Monoclinic Zn2ScAl3O8 from first principles

Zn2ScAl3O8 was modelled from Zn2InAl3O8 (Cm; itself made from InGaZnO4 by substitution) by replacing In by Sc.

Method
The geometry is from PBE (420 eV cutoff) under symmetry constraints. Single-point runs followed with r2SCAN+rVV10. Values from the machine-learned potential MACE-MPA-0+D3(BJ) follow a separate relaxation.

Computing times, on virtual CPUs of a shared Intel Xeon (Granite Rapids) server
Method | k-points | One run
PBE | 8×5×8 | 3.8 min on 1 CPU
r2SCAN+rVV10 | 8×5×8 | 3.2 min on 1 CPU
MACE-MPA-0+D3(BJ) | n/a | under 1 s on 1 CPU
One run is the wall time to compute the 14-atom cell from scratch, at fixed geometry with those k-points, plus any analysis of its bands, orbitals and charges, which differs between methods.

Structure
The crystal is monoclinic, Cm (No. 8), with a = 17.076 Å, b = 3.166 Å, c = 5.496 Å, β = 96.4°. Its sites are O 2a (0.5482, 0, 0.830), 2a (0.9351, 0, 0.620), 2a (0.8312, 0, 0.943), 2a (0.7106, 0, 0.575), 2a (0.0513, 0, 0.368), 2a (0.4360, 0, 0.175), 2a (0.3199, 0, 0.441), 2a (0.2107, 0, 0.066); Al 2a (0.8228, 0, 0.604), 2a (0.3228, 0, 0.112), 2a (0.4943, 0, 0.497); Zn 2a (0.6640, 0, 0.885), 2a (0.1667, 0, 0.390); Sc 2a (0.9866, 0, 0.995). Sc has 7 O at 2.10 to 2.64 Å; Zn has 4 O at 1.96 to 2.01 Å.

Stability
At 0 K, MACE-MPA-0+D3(BJ) finds no imaginary vibration in a supercell of 56 atoms.

Properties
Property | PBE | MACE-MPA-0+D3(BJ) | r2SCAN+rVV10
Band gap (eV) | 2.82 | n/a | 3.30
Formation energy (eV/atom) | −2.580 | −2.814 | n/a
Volume per atom (Å³) | 10.55 | 10.38 | n/a
Bulk modulus (GPa) | n/a | 190 | n/a
Harmonic-mean electron mass (m_e) | 0.366 | n/a | 0.386

In PBE the gap is direct; the valence edge is mainly O p and Zn d.